Trigonal Sn3C2Si from first principles

Sn3C2Si was modelled from Sn3Ge2Si (P3m1; itself made from Ge by substitution) by replacing Ge by C.

We optimised the atoms and lattice with plane-wave PBEsol in VASP, keeping the symmetry. For comparison we relaxed it with the machine-learned potential MACE-MPA-0.

Computing times, on virtual CPUs of a shared server
Method | k-points | One run
PBEsol (VASP) | 11×11×4 | 84 s on 1 CPU
MACE-MPA-0 | n/a | under 1 s on 1 CPU
One run is the wall time to compute the 6-atom cell from scratch, at fixed geometry with those k-points, plus any analysis of its bands, orbitals and charges, which differs between methods.

An atom moved by 0.9 Å as the cell relaxed, so its bonds may not be those that it was built with. The cell's proportions changed by 50% as it relaxed. A machine-learned potential finds that this structure, once disturbed, distorts and gains at least 9 meV per atom. The density of states is a broadened average over interpolated bands, and can be 20% or more from the value at the Fermi level itself. The formation energy's elemental references include diamond-cubic C.

Formation energy (eV/atom): PBEsol gives 0.417, MACE-MPA-0 gives 0.417
Volume per atom (Å³): PBEsol gives 18.33, MACE-MPA-0 gives 19.01
Density of states at E_F (states/eV per atom): PBEsol gives 0.30

It has no band gap in PBEsol, and the states at the Fermi level are mainly Sn p and C p.

At 0 K, MACE-MPA-0 finds a vibration that is very soft or unstable. In PBEsol it is unstable against its elements.

{"space_group": "P3m1 (No. 156)", "abc_angstrom": [3.24, 3.24, 12.096], "angles": [90, 90, 120], "sites": [["Si", "1c", 0.6667, 0.3333, 0.4058], ["C", "1b", 0.3333, 0.6667, 0.4658], ["C", "1b", 0.3333, 0.6667, 0.5879], ["Sn", "1a", 0, 0, 0.9239], ["Sn", "1c", 0.6667, 0.3333, 0.1855], ["Sn", "1a", 0, 0, 0.6812]]}